Relaxed structures: KBa4Bi3O

One point defect at a time was put into KBa4Bi3O: O vacancy; Ba vacancy (site 2 of 2). The perfect cell has 36 atoms. Its lattice was held, and the atoms relaxed.

KBa4Bi3O (I4/mcm), relaxed in r2SCAN:
{"group": "I4/mcm", "cell": {"a": 9.056, "c": 16.859}, "sites": [["Ba", "16l", 0.1549, 0.3451, 0.3445], ["Bi", "4a", 0, 0, 0.25], ["Bi", "8h", 0.12, 0.38, 0], ["K", "4c", 0, 0, 0], ["O", "4b", 0, 0.5, 0.25]]}

KBa4Bi3O (started in I4/mcm), relaxed in PBEsol (doubtful: it relaxed to a cell whose proportions differ from the given one's by over 8%):
{"group": "Fmmm", "cell": {"a": 12.625, "b": 12.626, "c": 16.592}, "sites": [["Ba", "16m", 0, 0.1559, 0.3444], ["Ba", "16n", 0.156, 0, 0.1556], ["Bi", "8f", 0.25, 0.25, 0.25], ["Bi", "8g", 0.1208, 0, 0.5], ["Bi", "8h", 0, 0.1208, 0], ["K", "8e", 0.25, 0.25, 0], ["O", "8i", 0, 0, 0.25]]}

KBa4Bi3O (I4/mcm), relaxed in r2SCAN+rVV10:
{"group": "I4/mcm", "cell": {"a": 8.982, "c": 16.716}, "sites": [["Ba", "16l", 0.1563, 0.3437, 0.3446], ["Bi", "4a", 0, 0, 0.25], ["Bi", "8h", 0.1206, 0.3794, 0], ["K", "4c", 0, 0, 0], ["O", "4b", 0, 0.5, 0.25]]}

A neutral O vacancy in KBa4Bi3O (I4/mcm), 36-atom cell, spin-polarized, relaxed in r2SCAN:
{"group": "Amm2", "cell": {"a": 12.808, "b": 12.808, "c": 16.859}, "sites": [["Ba", "4c", 0.1549, 0, 0.0958], ["Ba", "4c", 0.1694, 0, 0.3897], ["Ba", "4c", 0.3441, 0, 0.5932], ["Ba", "4c", 0.3449, 0, 0.9064], ["Ba", "4d", 0, 0.1562, 0.9065], ["Ba", "4d", 0, 0.1707, 0.6084], ["Ba", "4e", 0.5, 0.1545, 0.4041], ["Ba", "4e", 0.5, 0.1547, 0.0957], ["Bi", "4c", 0.1197, 0, 0.7497], ["Bi", "4c", 0.3738, 0, 0.2489], ["Bi", "4d", 0, 0.1264, 0.251], ["Bi", "4e", 0.5, 0.1197, 0.7503], ["Bi", "8f", 0.2483, 0.2475, 0.5], ["K", "8f", 0.2515, 0.2477, 0.7501], ["O", "2a", 0, 0, 0.0013], ["O", "2b", 0.5, 0, 0.0007], ["O", "2b", 0.5, 0, 0.4986]]}

A neutral O vacancy in KBa4Bi3O (I4/mcm), 36-atom cell, spin-polarized, relaxed in PBEsol (doubtful: it relaxed to a cell whose proportions differ from the given one's by over 8%):
{"group": "Amm2", "cell": {"a": 12.625, "b": 12.626, "c": 16.592}, "sites": [["Ba", "4c", 0.1557, 0, 0.0953], ["Ba", "4c", 0.1703, 0, 0.3896], ["Ba", "4c", 0.3433, 0, 0.5934], ["Ba", "4c", 0.3439, 0, 0.9066], ["Ba", "4d", 0, 0.1572, 0.9064], ["Ba", "4d", 0, 0.1717, 0.6084], ["Ba", "4e", 0.5, 0.1553, 0.4046], ["Ba", "4e", 0.5, 0.1555, 0.0956], ["Bi", "4c", 0.1202, 0, 0.7492], ["Bi", "4c", 0.3735, 0, 0.2495], ["Bi", "4d", 0, 0.1269, 0.2506], ["Bi", "4e", 0.5, 0.1204, 0.7505], ["Bi", "8f", 0.2479, 0.2469, 0.5001], ["K", "8f", 0.2513, 0.2478, 0.75], ["O", "2a", 0, 0, 0.0008], ["O", "2b", 0.5, 0, 0.0007], ["O", "2b", 0.5, 0, 0.4991]]}

A neutral O vacancy in KBa4Bi3O (I4/mcm), 36-atom cell, spin-polarized, relaxed in r2SCAN+rVV10:
{"group": "Amm2", "cell": {"a": 12.702, "b": 12.702, "c": 16.716}, "sites": [["Ba", "4c", 0.1561, 0, 0.0959], ["Ba", "4c", 0.17, 0, 0.3907], ["Ba", "4c", 0.3429, 0, 0.5936], ["Ba", "4c", 0.3434, 0, 0.9064], ["Ba", "4d", 0, 0.1573, 0.9061], ["Ba", "4d", 0, 0.1716, 0.6075], ["Ba", "4e", 0.5, 0.1557, 0.404], ["Ba", "4e", 0.5, 0.1561, 0.0957], ["Bi", "4c", 0.1202, 0, 0.7493], ["Bi", "4c", 0.3735, 0, 0.2489], ["Bi", "4d", 0, 0.1265, 0.2513], ["Bi", "4e", 0.5, 0.1203, 0.7504], ["Bi", "8f", 0.2484, 0.2476, 0.5], ["K", "8f", 0.2513, 0.2479, 0.7501], ["O", "2a", 0, 0, 0.0011], ["O", "2b", 0.5, 0, 0.0005], ["O", "2b", 0.5, 0, 0.4988]]}

A neutral Ba vacancy (site 2 of 2) in KBa4Bi3O (I4/mcm), 36-atom cell, spin-polarized, relaxed in r2SCAN:
35
Lattice="4.5283 4.5283 -8.4296 4.5283 4.5283 8.4296 9.0565 -9.0565 0" pbc="T T T"
K 13.587 -4.512 -8.377
K 8.981 -0.113 -8.216
Ba 12.13 -1.367 -5.76
Ba 5.924 1.416 -5.829
Bi 4.57 4.562 -4.273
O 13.56 0.025 -4.212
Bi 9.094 0.125 -4.196
O 9.477 -4.948 -3.778
Ba 6.028 -1.5 -2.922
Ba 14.996 -1.411 -2.716
Ba 3.072 1.457 -2.736
Ba 7.644 3.147 -2.671
Ba 10.478 -3.136 -2.617
Ba 12.155 1.43 -2.622
Bi 3.494 -1.098 -0.138
Bi 5.627 1.034 -0.138
Bi 7.951 -3.423 0.008
Bi 12.55 -1.062 -0.002
Bi 14.647 1.035 -0.002
Bi 10.047 3.538 -0.013
Bi 7.902 5.683 -0.031
Bi 10.116 -5.587 0.11
K 13.568 -4.53 0.053
K 9.17 0.076 0.214
Ba 5.921 -1.393 2.613
Ba 3.131 1.398 2.565
Ba 7.641 3.132 2.601
Ba 10.423 -3.073 2.67
Ba 14.928 -1.343 2.665
O 9.028 4.556 4.145
O 4.495 0.034 4.16
Bi 8.932 -0.037 4.233
Bi 4.495 4.486 4.156
Ba 12.192 -1.421 5.813
Ba 5.909 1.413 5.758

A neutral Ba vacancy (site 2 of 2) in KBa4Bi3O (I4/mcm), 36-atom cell, spin-polarized, relaxed in PBEsol (doubtful: it relaxed to a cell whose proportions differ from the given one's by over 8%):
35
Lattice="4.4639 4.4639 -8.2958 4.4639 4.4639 8.2958 8.9272 -8.9272 0" pbc="T T T"
K 13.403 -4.445 -8.247
K 8.854 -0.105 -8.107
Ba 11.945 -1.352 -5.676
Ba 5.843 1.41 -5.732
Bi 4.506 4.502 -4.212
Bi 8.958 0.116 -4.117
O 9.392 -4.928 -3.693
Ba 5.931 -1.467 -2.853
Ba 14.785 -1.393 -2.673
Ba 3.002 1.462 -2.685
Ba 10.349 -3.089 -2.573
Ba 11.979 1.413 -2.575
Ba 7.522 3.102 -2.625
Bi 3.436 -1.095 -0.14
Bi 5.559 1.028 -0.14
K 13.372 -4.475 0.049
Bi 7.828 -3.364 -0.001
Bi 12.364 -1.065 0
Bi 14.457 1.028 0
Bi 9.904 3.487 -0.008
Bi 7.776 5.615 -0.03
Bi 9.972 -5.508 0.119
K 9.033 0.074 0.189
Ba 3.081 1.383 2.513
Ba 10.28 -3.017 2.62
Ba 5.842 -1.378 2.565
Ba 14.744 -1.352 2.607
Ba 7.517 3.085 2.564
O 8.895 -4.431 4.147
O 4.431 0.033 4.095
Bi 4.426 4.422 4.084
O 8.888 4.503 4.084
Bi 8.811 -0.03 4.179
Ba 12.017 -1.421 5.723
Ba 5.826 1.406 5.671

A neutral Ba vacancy (site 2 of 2) in KBa4Bi3O (I4/mcm), 36-atom cell, spin-polarized, relaxed in r2SCAN+rVV10:
35
Lattice="4.4908 4.4908 -8.3578 4.4908 4.4908 8.3578 8.9816 -8.9816 0" pbc="T T T"
K 13.474 -4.473 -8.314
K 8.908 -0.106 -8.143
Ba 5.883 1.419 -5.777
Ba 12.019 -1.367 -5.715
O 13.444 0.028 -4.171
Bi 9.014 0.109 -4.166
Bi 4.536 4.53 -4.236
O 9.436 -4.946 -3.734
Ba 5.978 -1.487 -2.894
Ba 14.879 -1.407 -2.684
Ba 3.011 1.48 -2.708
Ba 10.402 -3.096 -2.602
Ba 12.041 1.432 -2.59
Ba 7.571 3.109 -2.645
Bi 3.456 -1.093 -0.14
Bi 5.584 1.034 -0.14
K 13.455 -4.493 0.043
Bi 7.878 -3.387 -0.002
Bi 12.434 -1.054 0.014
Bi 14.526 1.039 0.014
Bi 9.977 3.495 -0.007
Bi 7.837 5.635 -0.031
Bi 10.035 -5.544 0.109
K 9.088 0.073 0.215
Ba 3.095 1.395 2.538
Ba 10.348 -3.037 2.643
Ba 5.883 -1.392 2.582
Ba 14.836 -1.364 2.628
Ba 7.563 3.098 2.581
O 4.462 0.029 4.125
Bi 4.451 4.446 4.122
O 8.938 4.535 4.113
Bi 8.873 -0.033 4.192
Ba 5.873 1.411 5.712
Ba 12.078 -1.42 5.755
